Relaxed structures from a DFT study of Pb on Ti's site in TiO2 (I41/amd)

They can include metastable forms and reference structures, such as a clean host or a free molecule. Learned potentials proposed many of the starting structures, and made any amorphous part.

A periodic cell (O96PbTi47, charge +4), relaxed in r2SCAN:
144
Lattice="0 -7.5551 9.58 0 7.5551 9.58 -11.3326 -7.5551 0" pbc="T T T"
O -3.718 -2.804 0.799
O -9.941 -6.704 0.932
Ti -7.397 -4.76 1.139
O -9.394 -5.486 1.573
O -5.643 -4.625 1.582
O -1.893 -0.772 1.593
O -7.645 -4.655 3.086
O -11.285 -8.499 3.171
O -3.814 -4.727 3.19
O -3.779 -0.93 3.179
Ti -5.687 -4.698 3.606
Ti -1.934 -0.913 3.645
Ti -9.43 -8.481 3.753
Ti -9.427 -4.738 3.802
O -5.776 -6.598 3.969
O -5.687 -2.83 4.004
O -1.9 -2.81 3.983
O -1.881 0.957 4.038
O -9.413 -6.612 4.108
O -9.43 -8.508 5.633
O -5.708 -4.711 5.559
O -1.911 -4.715 5.568
O -5.649 -0.943 5.572
O -1.889 -0.938 5.592
O -1.919 2.857 5.636
O -9.423 -4.698 5.66
Ti -5.611 0.949 5.945
Ti -9.431 -10.446 5.993
Ti -5.71 -6.598 5.973
Ti -9.433 -2.752 6.016
Ti -5.668 -2.817 5.996
Ti -1.917 -2.846 5.976
Ti -1.89 0.951 6.016
Ti -9.425 -6.621 6.085
O -0.007 -2.806 6.347
O -11.326 -6.572 6.404
O -7.564 -6.614 6.423
O -3.823 -6.584 6.365
O -7.564 -2.817 6.407
O -3.786 -2.833 6.393
O -3.758 0.938 6.386
O -0.008 4.775 6.426
O -9.463 -10.399 7.949
O -1.912 -6.637 7.923
O -5.646 0.965 7.934
O -9.444 -6.57 8.029
O -5.677 -6.594 7.964
O -1.881 -2.859 7.97
O -5.668 -2.829 7.99
O -9.465 -2.731 7.993
O -1.897 1.009 7.988
O -1.884 4.813 8.001
Ti -0.011 -2.636 8.276
Ti -7.514 0.941 8.316
Ti -0.02 1.047 8.346
Ti -7.58 -10.387 8.382
Ti -7.531 -6.604 8.431
Ti -3.798 -6.606 8.378
Ti -7.562 -2.825 8.383
Ti -3.782 -2.825 8.386
Ti -3.787 0.962 8.394
Ti -0.011 4.77 8.358
O -0.034 -0.854 8.705
O -11.323 -12.418 8.764
O -7.56 -8.505 8.804
O -3.807 -8.484 8.79
O -7.561 -4.701 8.803
O -3.777 -4.721 8.795
O -7.525 -0.933 8.751
O -3.755 -0.934 8.787
O -3.775 2.855 8.796
O -0.007 2.926 8.803
O -0.024 6.777 8.957
O -11.191 -10.218 10.245
O -7.285 0.937 10.296
O -0.05 0.984 10.344
O -7.735 -10.431 10.376
O -7.524 -6.602 10.39
O -3.922 -6.606 10.358
O -11.301 -2.823 10.447
O -7.716 -2.785 10.375
O -3.736 -2.834 10.362
O -3.803 0.956 10.38
Ti -7.383 -0.929 10.718
Ti -7.584 -8.523 10.772
Ti -3.852 -8.476 10.768
Ti -11.327 -8.403 10.809
Ti -7.601 -4.704 10.77
Ti -3.897 -4.713 10.752
Pb -0.102 -4.591 10.805
Ti -3.726 -0.932 10.761
Ti -0.012 2.796 10.819
Ti -3.735 2.862 10.761
Ti -0.141 6.444 10.845
O -9.47 -0.39 11.054
O -5.695 -8.577 11.178
O -9.452 -8.394 11.185
O -9.477 -4.748 11.18
O -5.726 -4.629 11.192
O -5.629 -1.037 11.171
O -1.885 -0.954 11.181
O -1.897 2.86 11.19
O -2.053 -4.908 11.301
O -7.636 -0.965 12.664
O -0.014 -0.938 12.748
O -7.567 -8.528 12.764
O -7.599 -4.7 12.768
O -3.853 -4.689 12.818
O -3.804 -0.921 12.77
O -0.027 2.835 12.773
O -11.295 -12.25 12.875
Ti -9.442 -8.5 13.158
Ti -5.693 -8.501 13.178
Ti -9.473 -4.719 13.165
Ti -5.747 -4.697 13.202
Ti -5.678 -0.941 13.191
Ti -1.917 -0.945 13.179
Ti -1.925 2.848 13.181
Ti -2.056 -4.711 13.28
O -9.436 -6.606 13.542
O -9.46 -10.38 13.596
O -5.694 -6.606 13.554
O -9.461 -2.819 13.573
O -5.733 -2.809 13.594
O -1.903 -2.829 13.588
O -1.921 0.951 13.553
O -9.432 -8.482 15.147
O -5.682 -0.929 15.147
O -1.921 -0.933 15.15
O -9.45 -4.726 15.151
O -5.652 -4.706 15.16
Ti -9.347 -6.605 15.504
Ti -1.992 0.951 15.521
Ti -5.674 -2.826 15.58
Ti -1.916 -2.798 15.593
O -7.509 -6.595 15.909
O -0.009 0.935 15.85
O -7.558 -2.836 15.976
O -3.788 -2.809 15.992
O -9.412 -6.658 17.446
O -5.686 -2.833 17.579
Ti -11.322 -6.625 17.667
Ti -3.801 -2.809 17.973
O -7.592 -4.732 18.34

A periodic cell (O96PbTi47, charge -2), relaxed in r2SCAN:
144
Lattice="0 -7.5551 9.58 0 7.5551 9.58 -11.3326 -7.5551 0" pbc="T T T"
O -3.779 -2.828 0.803
Ti -7.478 -4.728 1.275
O -1.889 -0.965 1.605
O -5.606 -4.723 1.657
O -9.213 -4.78 1.836
O -11.328 -8.449 3.174
O -3.723 -4.721 3.2
O -3.777 -0.909 3.189
O -7.432 -4.695 3.33
Ti -9.449 -8.489 3.591
O -11.33 -4.722 3.606
Ti -5.665 -0.943 3.603
Ti -1.875 -0.933 3.589
Ti -9.433 -4.724 3.716
Ti -5.631 -4.718 3.657
O -9.385 -6.622 4.044
O -5.603 -6.622 4.031
O -5.587 -2.815 4.031
O -1.884 -2.819 3.982
O -1.931 0.938 4.035
O -9.416 -8.501 5.588
O -5.652 -4.72 5.63
O -1.883 -4.719 5.58
O -5.666 -0.943 5.602
O -1.912 -0.943 5.583
O -9.327 -4.722 5.694
O -2.002 2.835 5.692
Ti -9.439 -10.379 5.971
Ti -9.413 -6.62 6.013
Ti -5.648 -6.616 6.004
Ti -9.42 -2.824 6.008
Ti -5.654 -2.823 6.003
Ti -1.9 -2.822 5.971
Ti -5.677 0.936 6.004
Ti -1.909 0.938 6.009
O 0 -2.768 6.288
O -7.523 -6.65 6.417
O -11.328 -6.582 6.352
O -3.776 -6.601 6.4
O -7.528 -2.795 6.413
O -3.78 -2.837 6.4
O -3.801 0.908 6.413
O -0.001 4.694 6.352
O -9.434 -10.349 7.945
O -1.897 -6.648 7.945
O -1.902 -2.78 7.937
O -9.414 -6.582 7.978
O -5.647 -6.599 8.002
O -9.421 -2.854 7.974
O -5.652 -2.838 7.999
O -5.678 0.952 7.998
O -1.908 0.966 7.974
O -1.914 4.7 7.977
Ti -11.327 -6.597 8.327
Ti -0.002 -2.825 8.276
Ti -0.002 4.711 8.328
Ti -7.568 -10.408 8.399
Ti -7.54 -6.616 8.398
Ti -3.764 -6.591 8.399
O 0 -4.719 8.406
Ti -7.545 -2.833 8.395
Ti -3.769 -2.839 8.399
Ti -3.786 0.947 8.395
Ti -7.561 0.953 8.399
O -11.309 -8.403 8.655
O -0.01 6.52 8.656
O -7.55 -8.505 8.803
O -3.779 -8.493 8.801
O -11.331 -4.719 8.771
O -7.538 -4.724 8.801
O -3.733 -4.715 8.819
O -7.554 -0.946 8.8
O -3.779 -0.941 8.802
O -3.788 2.837 8.8
O -11.31 -14.375 10.161
O -0.047 -2.615 10.158
O -11.326 -2.862 10.333
O -0.004 0.979 10.332
O -7.535 -10.395 10.386
O -7.552 -6.615 10.384
O -3.801 -6.606 10.384
O -7.547 -2.834 10.381
O -3.816 -2.826 10.382
O -7.502 0.938 10.38
O -3.784 0.947 10.381
Ti -11.33 -4.719 10.748
Ti -11.328 -1 10.723
Ti -0.001 -0.882 10.723
Pb -11.328 -12.272 10.796
Ti -7.554 -8.508 10.786
Ti -3.776 -8.491 10.786
Ti -7.576 -4.724 10.789
Ti -7.55 -0.943 10.787
Ti -3.778 -0.944 10.788
Ti -3.752 2.836 10.789
Ti -3.848 -4.715 10.852
O -9.442 -8.483 11.185
O -5.665 -8.502 11.196
O -9.454 -4.722 11.178
O -5.721 -4.721 11.237
O -9.434 -0.973 11.188
O -5.664 -0.946 11.203
O -1.896 -0.904 11.191
O -1.874 2.836 11.178
O -2.112 -4.692 11.413
O -7.552 -8.53 12.77
O -11.331 -4.72 12.757
O -7.605 -4.72 12.779
O -3.779 -0.969 12.775
O -0.001 -0.989 12.755
O -7.55 -0.919 12.773
O -3.895 -4.735 12.911
Ti -9.454 -8.509 13.17
Ti -9.458 -4.721 13.178
Ti -5.699 -4.722 13.236
Ti -1.879 -0.952 13.171
Ti -5.664 -0.944 13.188
Ti -1.871 2.835 13.178
Ti -1.902 -4.72 13.294
O -9.399 -10.38 13.614
O -9.445 -6.622 13.563
O -5.737 -6.625 13.61
O -9.447 -2.821 13.568
O -5.729 -2.82 13.612
O -1.938 -2.821 13.621
O -1.882 0.935 13.569
O -9.419 -8.499 15.164
O -9.447 -4.722 15.16
O -5.679 -4.722 15.21
O -5.664 -0.944 15.185
O -1.915 -0.941 15.168
Ti -9.432 -6.618 15.552
Ti -5.682 -2.826 15.585
Ti -1.916 -2.821 15.591
Ti -1.892 0.938 15.551
O -11.33 -6.673 15.869
O -7.55 -6.605 15.98
O -7.554 -2.842 15.981
O -3.806 -2.795 15.996
O -9.43 -6.655 17.52
O -5.683 -2.842 17.583
Ti -11.33 -6.618 17.859
Ti -3.789 -2.826 17.977
O -7.596 -4.727 18.398

A periodic cell (O96PbTi47, charge -1, atomic moments summing to 0.9 μB), relaxed in r2SCAN:
144
Lattice="0 -7.5551 9.58 0 7.5551 9.58 -11.3326 -7.5551 0" pbc="T T T"
O -3.778 -2.831 0.796
Ti -7.494 -4.726 1.238
O -5.625 -4.724 1.634
O -1.891 -0.967 1.605
O -11.331 -8.47 3.178
O -3.744 -4.723 3.194
O -3.779 -0.926 3.188
O -7.478 -4.721 3.27
Ti -9.446 -8.491 3.589
Ti -5.637 -4.723 3.632
Ti -5.666 -0.945 3.599
Ti -1.884 -0.939 3.589
Ti -9.41 -4.721 3.689
O -9.398 -6.618 4.026
O -5.627 -6.619 4.017
O -5.624 -2.826 4.017
O -1.887 -2.828 3.987
O -1.929 0.937 4.025
O -9.43 -8.502 5.584
O -5.661 -4.723 5.609
O -1.888 -4.724 5.578
O -5.667 -0.945 5.593
O -1.901 -0.95 5.584
O -9.379 -4.722 5.655
O -1.955 2.832 5.657
Ti -9.431 -10.383 5.973
Ti -9.428 -6.622 6.004
Ti -5.661 -6.616 5.997
Ti -9.428 -2.821 6.002
Ti -5.661 -2.829 5.995
Ti -1.903 -2.833 5.973
Ti -5.672 0.939 5.995
Ti -1.904 0.931 6.003
O 0 -2.8 6.322
O -7.54 -6.635 6.405
O -3.782 -6.605 6.395
O -7.541 -2.81 6.404
O -3.782 -2.837 6.395
O -3.792 0.92 6.404
O 0.001 0.959 6.369
O 0 4.705 6.368
O -1.897 -6.647 7.95
O -1.899 -2.794 7.949
O -9.436 -10.352 7.95
O -9.428 -6.599 7.976
O -5.657 -6.605 7.989
O -9.429 -2.845 7.975
O -5.658 -2.838 7.987
O -5.674 0.949 7.987
O -1.903 0.955 7.975
O -1.903 4.71 7.976
Ti 0.001 -2.807 8.291
Ti 0.001 0.955 8.344
Ti -0.001 4.71 8.344
Ti -7.562 -10.399 8.393
Ti -7.546 -6.617 8.391
Ti -3.772 -6.601 8.393
Ti -7.547 -2.835 8.389
Ti -3.773 -2.835 8.392
Ti -7.56 0.947 8.391
Ti -3.786 0.946 8.39
O 0 -4.722 8.529
O -11.33 -8.44 8.708
O 0.001 6.551 8.707
O -7.551 -8.502 8.796
O -3.78 -8.497 8.796
O -7.548 -4.725 8.793
O -3.752 -4.719 8.805
O -7.552 -0.947 8.795
O -3.78 -0.942 8.795
O -3.783 2.835 8.794
O 0.001 2.833 8.77
O 0 -6.767 10.222
O -0.007 -2.677 10.223
O -0.001 0.967 10.346
O 0.001 4.698 10.345
O -7.53 -10.392 10.378
O -7.554 -6.613 10.376
O -3.803 -6.608 10.378
O -7.554 -2.836 10.374
O -3.804 -2.83 10.376
O -7.526 0.94 10.376
O -3.779 0.947 10.374
Ti -11.331 -0.995 10.747
Ti 0.001 -0.896 10.748
Pb -11.33 -12.275 10.786
Ti -7.553 -8.507 10.782
Ti -3.778 -8.493 10.782
Ti -7.574 -4.726 10.779
Ti -3.838 -4.718 10.818
Ti -7.552 -0.945 10.781
Ti -3.779 -0.944 10.781
Ti -3.758 2.836 10.78
Ti 0.001 2.832 10.762
O -9.441 -8.479 11.185
O -5.666 -8.5 11.193
O -9.453 -4.722 11.18
O -5.707 -4.72 11.214
O -9.44 -0.966 11.185
O -5.666 -0.945 11.194
O -1.892 -0.92 11.186
O -1.879 2.832 11.18
O -9.279 -12.288 11.34
O -2.052 -4.716 11.34
O -7.553 -8.517 12.768
O -7.587 -4.722 12.773
O -3.779 -0.96 12.768
O 0 -0.973 12.76
O -7.552 -0.929 12.767
O 0.001 2.833 12.76
O -3.854 -4.723 12.851
O 0 -4.722 13.042
Ti -9.447 -8.505 13.17
Ti -9.454 -4.721 13.176
Ti -5.696 -4.722 13.212
Ti -1.884 -0.952 13.169
Ti -5.665 -0.945 13.18
Ti -1.878 2.831 13.176
Ti -1.926 -4.723 13.271
O -9.401 -10.381 13.606
O -9.443 -6.616 13.567
O -5.706 -6.619 13.597
O -9.442 -2.826 13.569
O -5.704 -2.826 13.597
O -1.932 -2.825 13.606
O -1.888 0.937 13.569
O -9.432 -8.495 15.164
O -9.447 -4.721 15.157
O -5.672 -4.722 15.189
O -5.667 -0.945 15.174
O -1.904 -0.943 15.164
Ti -9.431 -6.612 15.553
Ti -5.672 -2.829 15.577
Ti -1.904 -2.823 15.584
Ti -1.901 0.938 15.553
O -0.001 0.91 15.9
O -7.551 -6.606 15.975
O -7.55 -2.84 15.975
O -3.792 -2.81 15.985
O -9.433 -6.649 17.529
O -5.676 -2.84 17.57
Ti -0.001 0.916 17.869
Ti -3.786 -2.828 17.971
O -7.58 -4.726 18.384

A periodic cell (O96PbTi47, charge +1, atomic moments summing to 0.8 μB), relaxed in r2SCAN:
144
Lattice="0 -7.5551 9.58 0 7.5551 9.58 -11.3326 -7.5551 0" pbc="T T T"
O -3.783 -2.831 0.787
Ti -7.491 -4.723 1.181
O -5.637 -4.722 1.612
O -1.893 -0.97 1.6
O -11.331 -8.503 3.17
O -7.463 -4.718 3.246
O -3.74 -4.724 3.175
O -3.774 -0.896 3.188
Ti -9.444 -8.504 3.579
Ti -5.58 -4.722 3.621
Ti -5.667 -0.946 3.592
Ti -1.886 -0.947 3.579
Ti -9.243 -4.725 3.713
O -9.495 -6.6 4.002
O -5.617 -6.615 4.003
O -5.611 -2.83 4.002
O -1.89 -2.829 3.981
O -1.823 0.959 3.997
O -9.428 -8.498 5.571
O -9.338 -4.724 5.648
O -5.661 -4.724 5.588
O -1.892 -4.725 5.569
O -5.668 -0.946 5.581
O -1.909 -0.941 5.568
O -1.998 2.833 5.648
Ti -9.429 -10.389 5.969
Ti -9.432 -6.636 6.014
Ti -5.662 -6.618 5.987
Ti -9.442 -2.819 6.009
Ti -5.667 -2.828 5.985
Ti -1.911 -2.834 5.965
Ti -5.667 0.936 5.985
Ti -1.891 0.928 6.009
O -0.003 -2.81 6.338
O -7.544 -6.639 6.395
O -3.781 -6.608 6.387
O -7.546 -2.808 6.392
O -3.782 -2.837 6.386
O -3.789 0.916 6.392
O 0 0.97 6.378
O -0.002 4.694 6.378
O -9.439 -10.361 7.945
O -1.895 -6.641 7.944
O -1.898 -2.806 7.944
O -9.436 -6.62 7.974
O -5.661 -6.603 7.978
O -9.439 -2.829 7.97
O -5.662 -2.844 7.976
O -1.895 0.939 7.97
O -5.671 0.952 7.976
O -1.898 4.728 7.973
Ti -0.005 -2.793 8.288
Ti -7.562 -10.384 8.378
Ti -7.542 -6.618 8.385
Ti -3.773 -6.617 8.378
Ti -7.546 -2.832 8.38
Ti -3.777 -2.826 8.376
Ti -7.558 0.935 8.377
Ti -3.789 0.941 8.38
Ti 0.001 0.952 8.356
Ti -0.003 4.713 8.357
O 0 -4.724 8.625
O -0.002 -0.917 8.744
O 0.001 6.581 8.744
O -7.547 -8.505 8.788
O -3.786 -8.497 8.788
O -7.562 -4.724 8.779
O -3.757 -4.722 8.799
O -7.548 -0.946 8.786
O -3.785 -0.946 8.786
O -3.772 2.833 8.779
O 0 2.832 8.768
O -0.002 -6.726 10.277
O -0.001 -2.721 10.277
O -0.001 0.96 10.346
O -0.001 4.703 10.346
O -7.544 -10.39 10.367
O -7.552 -6.615 10.366
O -3.791 -6.612 10.367
O -7.553 -2.836 10.364
O -3.793 -2.833 10.365
O -7.541 0.942 10.365
O -3.783 0.945 10.364
Ti -7.553 -8.506 10.776
Ti -3.78 -8.496 10.776
Ti -7.578 -4.727 10.755
Ti -3.843 -4.724 10.761
Pb 0 -4.723 10.789
Ti -11.331 -0.998 10.767
Ti -7.551 -0.946 10.773
Ti -3.782 -0.945 10.773
Ti -0.002 -0.894 10.768
Ti -3.756 2.835 10.755
Ti -0.001 2.832 10.756
O -9.441 -8.476 11.18
O -5.667 -8.501 11.189
O -9.454 -4.723 11.17
O -5.697 -4.723 11.192
O -9.439 -0.97 11.18
O -5.667 -0.946 11.187
O -1.895 -0.921 11.18
O -1.88 2.832 11.17
O -9.327 -12.283 11.329
O -2.006 -4.719 11.328
O -0.002 -0.945 12.75
O -7.56 -8.55 12.768
O -7.593 -4.723 12.755
O -3.87 -4.731 12.825
O -3.775 -0.986 12.766
O -7.558 -0.906 12.766
O 0 2.832 12.751
O -0.001 -4.722 13.071
Ti -9.447 -8.499 13.16
Ti -9.465 -4.723 13.167
Ti -5.754 -4.725 13.2
Ti -5.667 -0.946 13.173
Ti -1.889 -0.942 13.16
Ti -1.869 2.832 13.167
Ti -2.09 -4.721 13.292
O -9.508 -10.405 13.578
O -9.443 -6.618 13.561
O -5.721 -6.617 13.582
O -9.443 -2.83 13.562
O -5.714 -2.832 13.582
O -1.839 -2.847 13.582
O -1.889 0.939 13.562
O -9.426 -8.505 15.149
O -9.444 -4.722 15.149
O -5.674 -4.723 15.168
O -5.668 -0.946 15.161
O -1.907 -0.949 15.151
Ti -9.423 -6.613 15.546
Ti -1.905 0.941 15.549
Ti -5.671 -2.829 15.567
Ti -1.902 -2.812 15.594
O 0.001 0.919 15.918
O -7.552 -6.609 15.967
O -7.553 -2.838 15.967
O -3.791 -2.807 15.976
O -9.436 -6.642 17.525
O -5.673 -2.844 17.558
Ti -11.33 -6.651 17.868
Ti -3.793 -2.828 17.965
O -7.576 -4.725 18.379

A periodic cell (O96PbTi47, charge +3, atomic moments summing to 0.9 μB), relaxed in r2SCAN:
144
Lattice="0 -7.5551 9.58 0 7.5551 9.58 -11.3326 -7.5551 0" pbc="T T T"
O -3.739 -2.817 0.793
O -10.139 -7.135 0.973
Ti -7.48 -4.712 1.184
O -5.634 -4.689 1.608
O -1.924 -0.798 1.594
O -11.284 -8.496 3.137
O -7.516 -4.697 3.212
O -3.761 -4.718 3.184
O -3.772 -0.957 3.185
Ti -5.638 -4.709 3.606
Ti -5.675 -0.947 3.612
Ti -1.923 -0.928 3.648
Ti -9.363 -4.712 3.688
Ti -9.436 -8.501 3.767
O -9.402 -6.608 4.046
O -5.692 -6.616 3.98
O -5.646 -2.827 4.013
O -1.865 -2.824 3.977
O -1.916 0.934 4.038
O -9.435 -8.509 5.622
O -9.43 -4.7 5.644
O -5.669 -4.719 5.58
O -1.908 -4.726 5.56
O -1.88 -0.954 5.591
O -5.667 -0.94 5.583
O -1.909 2.839 5.628
Ti -9.431 -10.458 6
Ti -9.433 -6.57 6.032
Ti -5.706 -6.6 5.968
Ti -1.905 -2.858 5.972
Ti -9.427 -2.793 6.004
Ti -5.659 -2.829 5.993
Ti -1.898 0.938 6.01
Ti -5.622 0.951 5.963
O 0 -2.84 6.35
O -11.331 -6.595 6.386
O -7.564 -6.608 6.401
O -3.82 -6.615 6.354
O -7.553 -2.829 6.407
O -3.776 -2.827 6.391
O -3.766 0.928 6.397
O 0 4.755 6.408
O -1.918 -6.64 7.9
O -9.455 -10.422 7.965
O -9.441 -6.57 7.991
O -5.675 -6.601 7.96
O -1.877 -2.871 7.956
O -5.656 -2.841 7.988
O -9.454 -2.733 7.993
O -5.654 0.973 7.959
O -1.89 0.975 7.985
O -1.892 4.754 7.982
Ti -0.007 -2.692 8.301
Ti -0.006 1.005 8.338
Ti -0.003 4.724 8.34
Ti -7.553 -10.379 8.38
Ti -7.54 -6.601 8.4
Ti -3.797 -6.612 8.368
Ti -7.546 -2.826 8.379
Ti -3.773 -2.837 8.382
Ti -7.528 0.968 8.351
Ti -3.783 0.953 8.397
O -11.315 -12.472 8.725
O -11.328 -8.448 8.702
O -7.576 -8.491 8.78
O -3.795 -8.495 8.784
O -11.33 -4.676 8.777
O -7.558 -4.7 8.792
O -3.759 -4.728 8.783
O -7.473 -0.927 8.757
O -3.751 -0.944 8.785
O -3.774 2.844 8.791
O -0.12 6.697 8.881
O -0.022 -2.718 10.246
O -3.885 -6.614 10.345
O -0.003 0.95 10.335
O -7.455 0.959 10.341
O -7.543 -10.382 10.357
O -7.537 -6.599 10.373
O -11.309 -2.866 10.401
O -7.653 -2.792 10.374
O -3.722 -2.842 10.365
O -3.773 0.946 10.372
Ti -7.342 -0.921 10.704
Pb -11.328 -12.266 10.788
Ti -11.306 -8.457 10.782
Ti -7.557 -8.496 10.764
Ti -3.856 -8.488 10.762
Ti -7.57 -4.704 10.768
Ti -3.837 -4.731 10.761
Ti -3.695 -0.949 10.758
Ti -3.759 2.843 10.767
Ti 0.001 2.771 10.797
Ti -0.195 6.419 10.806
O -9.465 -0.681 10.926
O -9.438 -8.49 11.168
O -5.679 -8.517 11.188
O -9.45 -4.739 11.174
O -5.691 -4.666 11.179
O -5.601 -0.975 11.169
O -1.868 -0.922 11.184
O -1.877 2.839 11.172
O -9.323 -12.306 11.279
O -1.989 -4.923 11.266
O -7.639 -0.953 12.649
O -11.324 -8.51 12.744
O -7.551 -8.517 12.756
O -11.33 -4.747 12.756
O -7.566 -4.711 12.76
O -3.805 -4.69 12.783
O -3.783 -0.961 12.769
O -11.327 -12.309 12.903
Ti -9.428 -8.513 13.156
Ti -9.439 -4.729 13.155
Ti -5.687 -4.709 13.18
Ti -1.89 -0.954 13.175
Ti -5.66 -0.946 13.188
Ti -1.891 2.838 13.161
Ti -1.956 -4.724 13.266
O -9.414 -6.618 13.539
O -1.908 0.938 13.543
O -9.434 -10.383 13.599
O -5.665 -6.607 13.567
O -9.454 -2.839 13.577
O -5.716 -2.818 13.575
O -1.89 -2.835 13.587
O -9.415 -8.495 15.141
O -9.438 -4.739 15.15
O -5.698 -0.941 15.142
O -1.904 -0.945 15.148
O -5.638 -4.71 15.151
Ti -9.341 -6.625 15.503
Ti -1.994 0.943 15.504
Ti -5.672 -2.833 15.567
Ti -1.914 -2.813 15.582
O -0.001 0.922 15.828
O -7.513 -6.576 15.932
O -7.557 -2.843 15.97
O -3.785 -2.809 15.975
O -9.417 -6.713 17.467
Ti -11.331 -6.678 17.642
O -5.675 -2.835 17.558
Ti -3.789 -2.825 17.967
O -7.591 -4.72 18.36

A periodic cell (O48PbTi23, charge +4), relaxed in HSE06:
72
Lattice="0 0 9.58 -7.5551 7.5551 0 -9.4438 -1.8888 4.79" pbc="T T T"
Ti -3.927 2.86 1.173
Ti -7.668 6.397 1.248
O -9.417 6.781 1.555
O -5.743 2.813 1.651
O -7.498 6.601 3.141
O -11.301 6.671 3.103
O -7.641 2.78 3.163
O -3.904 2.829 3.278
Ti -9.507 3.086 3.509
Ti -5.613 -0.964 3.56
Ti -5.795 2.796 3.637
Ti -9.464 6.742 3.572
O -9.464 4.837 3.901
O -9.478 0.738 4.049
O -5.752 0.908 4.008
O -1.882 1.002 4.007
O -13.184 4.718 3.97
O -5.741 4.681 4.054
O -9.308 3.033 5.441
O -5.383 -0.977 5.501
O -9.484 6.663 5.528
O -5.872 2.766 5.617
O -13.383 2.867 5.576
O -8.058 -1.048 5.754
Ti -5.532 0.855 5.94
Ti -13.041 4.718 5.934
Ti -1.906 1 5.984
Pb -9.566 1.11 6.033
Ti -5.678 4.611 6.011
Ti -9.398 4.856 6.023
O -15.132 5.294 6.26
O -7.524 0.126 6.357
O -3.786 1.018 6.367
O -11.294 4.639 6.395
O -11.546 0.932 6.516
O -7.564 4.832 6.469
O -1.935 0.91 7.93
O -5.769 0.995 7.866
O -13.306 4.655 7.862
O -5.704 4.733 7.998
O -9.464 4.786 7.976
O -9.394 0.99 8.05
Ti -3.805 0.97 8.383
Ti -11.36 4.729 8.405
Ti -7.559 4.669 8.391
Ti -7.551 0.869 8.546
Ti -11.572 0.995 8.464
Ti -15.102 4.693 8.525
O -11.417 6.625 8.745
O -11.394 2.857 8.811
O -7.573 2.855 8.814
O -3.808 2.851 8.818
O -7.52 -0.983 8.86
O -7.575 6.748 8.978
O -3.866 0.959 10.307
O -11.345 4.753 10.341
O -7.572 0.916 10.393
O -11.365 0.973 10.398
O -15.077 4.68 10.383
O -7.534 4.691 10.433
Ti -11.349 6.652 10.716
Ti -7.462 -1.028 10.808
Ti -7.61 2.765 10.811
Ti -11.376 2.863 10.786
O -9.448 -0.969 11.139
O -9.487 2.895 11.15
O -5.635 -0.937 11.151
O -13.27 2.791 11.199
O -7.518 -1.029 12.696
O -11.355 2.83 12.759
Ti -9.435 -0.996 12.961
Ti -13.269 2.846 13.169

A periodic cell (O48PbTi23, charge +3, net moment 1 μB), relaxed in HSE06:
72
Lattice="0 0 9.58 -7.5551 7.5551 0 -9.4438 -1.8888 4.79" pbc="T T T"
Ti -3.867 2.856 1.196
Ti -7.761 6.39 1.212
O -5.716 2.831 1.643
O -9.483 6.756 1.571
O -7.509 6.644 3.104
O -11.335 6.656 3.149
O -7.614 2.79 3.18
O -3.853 2.86 3.227
Ti -9.476 3.072 3.517
Ti -5.661 -0.94 3.596
Ti -5.708 2.821 3.612
Ti -9.486 6.739 3.59
O -9.423 4.829 3.893
O -9.459 0.675 4.013
O -5.736 0.938 4.022
O -1.942 0.991 4.015
O -13.151 4.73 3.989
O -5.733 4.707 4.036
O -9.447 3.008 5.438
O -9.46 6.643 5.53
O -5.598 -0.945 5.551
O -5.695 2.829 5.597
O -13.306 2.866 5.583
O -8.241 -1.526 5.8
Ti -13.005 4.73 5.934
Ti -5.66 0.918 5.978
Pb -9.481 1.036 6.006
Ti -1.994 0.993 5.987
Ti -5.64 4.64 6.016
Ti -9.377 4.817 6.006
O -15.152 4.943 6.089
O -3.805 0.98 6.39
O -11.283 4.747 6.401
O -7.553 4.774 6.445
O -11.488 0.886 6.489
O -7.468 0.922 6.499
O -1.928 0.897 7.919
O -13.325 4.696 7.852
O -5.653 0.954 8.003
O -9.462 4.722 7.964
O -5.686 4.745 7.997
O -9.471 0.948 8.081
Ti -7.497 0.935 8.447
Ti -3.796 0.97 8.403
Ti -11.348 4.741 8.415
Ti -7.557 4.667 8.382
Ti -11.446 1 8.46
Ti -15.121 4.697 8.548
O -7.521 -0.95 8.815
O -7.547 2.84 8.818
O -11.4 2.87 8.812
O -3.766 2.857 8.818
O -11.371 6.61 8.784
O -7.67 6.654 8.889
O -3.853 0.96 10.338
O -7.578 0.93 10.403
O -11.373 0.973 10.396
O -15.093 4.707 10.373
O -11.357 4.75 10.356
O -7.571 4.665 10.403
Ti -11.402 6.654 10.742
Ti -7.497 -0.948 10.769
Ti -7.586 2.75 10.823
Ti -11.36 2.867 10.796
O -9.456 -0.966 11.105
O -5.667 -0.913 11.169
O -13.247 2.842 11.212
O -9.478 2.877 11.157
O -7.534 -1.064 12.702
O -11.34 2.832 12.757
Ti -9.454 -1.046 12.908
Ti -13.239 2.841 13.188
